Relaxed structures: Pd

Films of Pd with (111) faces were cut to different thicknesses. Each has the bulk's composition, and bare surfaces. The in-plane lattice was held at the bulk's, and all atoms relaxed.

The (111) surface of Pd (Fm-3m), 9.1 Å film, relaxed in PBE (Quantum ESPRESSO):
4
Lattice="2.7899 0 0 -1.395 2.4161 0 0 0 19.8266" pbc="T T F"
Pd 1.395 0.805 6.494
Pd 0 1.611 8.78
Pd 0 0 11.046
Pd 1.395 0.805 13.332

The (111) surface of Pd (Fm-3m), 13.7 Å film, relaxed in PBE (Quantum ESPRESSO):
6
Lattice="2.7899 0 0 -1.395 2.4161 0 0 0 24.3777" pbc="T T F"
Pd 1.395 0.805 6.491
Pd 0 1.611 8.781
Pd 0 0 11.052
Pd 1.395 0.805 13.326
Pd 0 1.611 15.597
Pd 0 0 17.887
